Crystal record: Ni4Cu2InGa (I4/mmm)

Ni4Cu2InGa was derived from Pt2CuGa (P4/mmm) by replacing 50% of the Ga by In in an ordered pattern, then replacing Pt by Ni.

VASP relaxed the cell in r2SCAN, with PBE PAW potentials (Ni, Cu, Ga_d, In_d), a 500 eV cutoff, Gaussian smearing of 0.1 eV. A copy was also relaxed with the machine-learned potential PET-OMat-S.

Computing times, on virtual CPUs of a shared Intel Xeon server
Method | k-points | One run
r2SCAN (VASP) | 8×8×8 | 3.4 min on 6 CPUs
PET-OMat-S | n/a | under 1 s on 1 CPU
One run is the wall time to compute the 8-atom cell from scratch, at fixed geometry with those k-points, plus any analysis of its bands, orbitals and charges, which differs between methods.

The properties listed below are for a state with no moment on Ni. Optical values are for the mean permittivity over polarisations, from direct transitions, broadened by 0.1 eV or more, and lack excitons, local fields and phonons. They have a k-mesh of their own (12×12×12), which can leave them a few per cent off. Free electrons have Gaussian fillings of 0.2 eV here, and an assumed damping of 0.1 eV. In tests on known metals, the reflectance of orange or red light was typically 5 points off, but up to 30 in coloured ones such as copper and gold. In tests on known crystals, the index and extinction at 193 nm were typically 0.1 off, and at times 0.6. The density of states is a broadened average over interpolated bands, and can be 20% or more from the value at the Fermi level itself.

{"space_group": "I4/mmm (No. 139)", "abc_angstrom": [5.314, 5.314, 6.901], "angles": [90, 90, 90], "sites": [["Cu", "4c", 0, 0.5, 0], ["In", "2a", 0, 0, 0], ["Ga", "2b", 0, 0, 0.5], ["Ni", "8f", 0.25, 0.25, 0.25]]}

Property | Method and value
Formation energy (eV/atom) | r2SCAN gives −0.136, PET-OMat-S gives −0.144
Volume per atom (Å³) | r2SCAN gives 12.18, PET-OMat-S gives 12.53
Reflectance at 589 nm (%) | r2SCAN gives 57.6
Refractive index at 589 nm | r2SCAN gives 2.24
Extinction coefficient at 193 nm | r2SCAN gives 1.94
Bulk modulus (GPa) | PET-OMat-S gives 155
Density of states at E_F (states/eV per atom) | r2SCAN gives 0.32

It has no band gap in r2SCAN, and the states at the Fermi level are mainly Ni d.

At 0 K, PET-OMat-S finds no imaginary vibration in a supercell of 64 atoms.